Relaxed structures: InGaPAs

Superlattices of InGaPAs and InAlPAs were built with (010) interfaces. Each has n planes of Ga and then n of Al, and n was varied. Indices refer to the conventional cell of the ordered crystal (Pm). On the hexagonal axes of the simpler crystal in which P and As aren't told apart, (010) is of the type {11-20}. Each stands free: its atoms and lattice relaxed, so the two kinds of layer share one in-plane lattice. The two pure crystals are given unstrained, in the same structure.

InGaPAs (Pm), relaxed in PBE (VASP):
{"group": "Pm", "cell": {"a": 7.17, "b": 4.138, "c": 7.183, "beta": 109.35}, "sites": [["As", "1a", 0.87, 0, 0.6105], ["As", "1b", 0.879, 0.5, 0.1406], ["Ga", "1a", 0.4916, 0, 0.4963], ["Ga", "1b", 0.0087, 0.5, 0.5029], ["In", "1a", 0.0068, 0, 0], ["In", "1b", 0.4926, 0.5, 0.9969], ["P", "1a", 0.3809, 0, 0.1413], ["P", "1b", 0.3703, 0.5, 0.6115]]}

In2AlGaP2As2 (Pm), 1 + 1 superlattice, relaxed in PBE (VASP):
{"group": "Pm", "cell": {"a": 7.157, "b": 4.133, "c": 7.167, "beta": 109.35}, "sites": [["Al", "1a", 0.5092, 0, 0.5032], ["As", "1a", 0.1319, 0, 0.3906], ["As", "1b", 0.1204, 0.5, 0.8596], ["Ga", "1b", 0.9915, 0.5, 0.4968], ["In", "1a", 0.9931, 0, 0.0005], ["In", "1b", 0.5072, 0.5, 0.0028], ["P", "1a", 0.6182, 0, 0.857], ["P", "1b", 0.6286, 0.5, 0.3895]]}

In2AlGaP2As2 (P1), 2 + 2 superlattice, relaxed in PBE (VASP):
16
Lattice="2.3717 -6.7526 -0.0001 -7.1676 0.0015 0 0 -0.0001 -8.2676" pbc="T T T"
In 2.351 -6.709 -8.264
As -2.492 -0.889 -8.26
Al -1.206 -6.688 -6.205
P -1.296 -4.253 -6.209
In 1.184 -3.422 -6.204
As -5.861 -0.809 -6.202
In 2.356 -6.713 -4.137
P -4.69 -4.181 -4.134
Ga -2.405 -3.43 -4.132
As -2.492 -0.874 -4.141
Ga -1.21 -6.696 -2.064
P -1.297 -4.249 -2.059
In 1.182 -3.427 -2.065
As -5.878 -0.814 -2.065
P -4.675 -4.175 0
Al -2.4 -3.435 0

In2AlGaP2As2 (Pm), 3 + 3 superlattice, relaxed in PBE (VASP):
{"group": "Pm", "cell": {"a": 7.157, "b": 12.398, "c": 7.165, "beta": 109.32}, "sites": [["Al", "1a", 0.9902, 0, 0.4955], ["Al", "2c", 0.5087, 0.1664, 0.503], ["As", "1a", 0.12, 0, 0.857], ["As", "1b", 0.1295, 0.5, 0.3902], ["As", "2c", 0.1208, 0.333, 0.8599], ["As", "2c", 0.1318, 0.1658, 0.3913], ["Ga", "1b", 0.508, 0.5, 0.5038], ["Ga", "2c", 0.9913, 0.3329, 0.4973], ["In", "1a", 0.5067, 0, 0.0021], ["In", "1b", 0.9937, 0.5, 0.0002], ["In", "2c", 0.5075, 0.333, 0.003], ["In", "2c", 0.9937, 0.1662, 0.0009], ["P", "1a", 0.6295, 0, 0.3893], ["P", "1b", 0.6192, 0.5, 0.8591], ["P", "2c", 0.6188, 0.1665, 0.8568], ["P", "2c", 0.629, 0.3326, 0.3892]]}

InAlPAs (Pm), relaxed in PBE (VASP):
{"group": "Pm", "cell": {"a": 7.15, "b": 4.129, "c": 7.157, "beta": 109.38}, "sites": [["Al", "1a", 0.4913, 0, 0.497], ["Al", "1b", 0.0092, 0.5, 0.5044], ["As", "1a", 0.8686, 0, 0.6076], ["As", "1b", 0.8802, 0.5, 0.1423], ["In", "1a", 0.0058, 0, 0.9988], ["In", "1b", 0.4932, 0.5, 0.9974], ["P", "1a", 0.3813, 0, 0.1426], ["P", "1b", 0.3704, 0.5, 0.61]]}
